Magnetic moments of DyVCr11 (Imm2)

The starting structure is that of TbWFe11 (Imm2), with Tb replaced by Dy, W replaced by V, and Fe replaced by Cr.

Method
VASP relaxed the atoms and the lattice in PBE, with PBE PAW potentials (V_pv, Cr_pv, Dy_3), a 520 eV cutoff, Gaussian smearing of 0.1 eV and 6×6×6 k-points along the computed cell's own vectors. The spins are collinear and spin–orbit coupling is left out, so no moment has an orbital part. An atom's moment is the part within a sphere round it, so the atoms' moments needn't add up to the cell's.

Computing times, on virtual CPUs of a shared server
Method | k-points | Work | Runs | Total CPU time
PBE (VASP) | 6×6×6 | 1 cell of 13 atoms, relaxed | 14 | 27 h
A total includes any relaxation, mostly from another method's geometry, and further runs for band edges, spin states, other properties or references, whose cells and meshes can differ.

The 4f electrons of Dy are frozen in the core, as in Dy³⁺, so no computed moment includes theirs. By Hund's rules the free ion has 10 μB, from spin and orbit together, and a crystal's field can lower that. The PBE formation energy is against the pure elements, each relaxed by the same method, and has no fitted corrections. In a test on known compounds, such values lay typically 0.05 eV per atom from measured enthalpies, and over 0.18 in one case of ten.

Results
Net spin moment of the 13-atom cell, without the 4f electrons of Dy: PBE gives 0.00 μB
Formation energy: PBE gives 0.179 eV/atom
Volume: PBE gives 13.24 Å³ per atom

In PBE the state given has no atom with a moment of 0.1 μB or more, and no gap or one of under 0.1 eV. Its spins started with sizes of 2.5 μB on V and 3 μB on Cr. The crystal was first relaxed from a start with parallel spins, and two other patterns of signs were then tried at that geometry. Both ended with much the same moments as the first. An order that wasn't tried may lie lower. The relaxation kept the symmetry of the atoms and their starting spins. Any distortions of under 0.02 Å were then averaged out.

As the formation energy is positive, the crystal is unstable against its elements in this method.

Structure
The crystal is orthorhombic (Imm2). Its 13-atom cell in POSCAR format:
DyVCr11
1.0
-2.3786 4.3438 4.1644
2.3786 -4.3438 4.1644
2.3786 4.3438 -4.1644
V Cr Dy
1 11 1
Direct
0.3656 0.3656 0
0.7789 0.2789 0.5
0.2161 0.7161 0.5
0.2313 0.5005 0.7308
0.7698 0.5005 0.2692
0.5014 0.9996 0.001
0.5014 0.5004 0.5019
0.9986 0.9996 0.4981
0.9986 0.5004 0.999
0.6411 0.6411 0
0.6307 0.9991 0.6316
0.3675 0.9991 0.3684
0.9991 0.9991 0

Spin moments in μB, without the 4f electrons of Dy, in the same order of atoms:
PBE: 0.00 0.00 0.00 0.00 0.00 0.00 0.00 0.00 0.00 0.00 0.00 0.00 0.00